Relaxed structures: Pb2SnO3

A uniaxial stress strained Pb2SnO3 along [100]. Positive strain is tensile. Indices refer to the conventional cell of the ordered crystal (P21/m). On the tetragonal axes of the simpler crystal in which Sn and Pb aren't told apart, [100] is of the type <001>. The atoms and the rest of the lattice relaxed, so that the only stress is the imposed one.

Pb2SnO3 (P21/m), -1.2% uniaxial strain along [100], relaxed in rev-vdW-DF2 (VASP):
{"group": "P2_1/m", "cell": {"a": 4.935, "b": 3.969, "c": 11.928, "beta": 90.64}, "sites": [["O", "2e", 0.0005, 0.25, 0.7613], ["O", "2e", 0.0105, 0.25, 0.0756], ["O", "2e", 0.0123, 0.75, 0.5859], ["Pb", "2e", 0.2355, 0.75, 0.4133], ["Pb", "2e", 0.2538, 0.75, 0.7592], ["Sn", "2e", 0.2261, 0.75, 0.0815]]}

Pb2SnO3 (P21/m), -2.4% uniaxial strain along [100], relaxed in rev-vdW-DF2 (VASP):
{"group": "P2_1/m", "cell": {"a": 4.875, "b": 3.965, "c": 11.976, "beta": 90.59}, "sites": [["O", "2e", 0.0011, 0.75, 0.2385], ["O", "2e", 0.0101, 0.25, 0.0755], ["O", "2e", 0.0137, 0.75, 0.586], ["Pb", "2e", 0.2374, 0.75, 0.4132], ["Pb", "2e", 0.2558, 0.75, 0.7594], ["Sn", "2e", 0.2284, 0.75, 0.0812]]}

Pb2SnO3 (P21/m), -3.6% uniaxial strain along [100], relaxed in rev-vdW-DF2 (VASP):
{"group": "P2_1/m", "cell": {"a": 4.815, "b": 3.958, "c": 12.035, "beta": 90.55}, "sites": [["O", "2e", 0.0032, 0.75, 0.2384], ["O", "2e", 0.0093, 0.25, 0.0754], ["O", "2e", 0.0154, 0.75, 0.586], ["Pb", "2e", 0.2394, 0.75, 0.4132], ["Pb", "2e", 0.2576, 0.75, 0.7595], ["Sn", "2e", 0.2308, 0.75, 0.0809]]}

Pb2SnO3 (P21/m), -3.6% uniaxial strain along [100], other dimensions held, relaxed in rev-vdW-DF2 (VASP):
{"group": "P2_1/m", "cell": {"a": 4.816, "b": 3.972, "c": 11.884, "beta": 90.67}, "sites": [["O", "2e", 0.0002, 0.25, 0.7613], ["O", "2e", 0.0111, 0.75, 0.5859], ["O", "2e", 0.0126, 0.25, 0.0756], ["Pb", "2e", 0.2412, 0.75, 0.4134], ["Pb", "2e", 0.259, 0.75, 0.7594], ["Sn", "2e", 0.2315, 0.75, 0.0812]]}
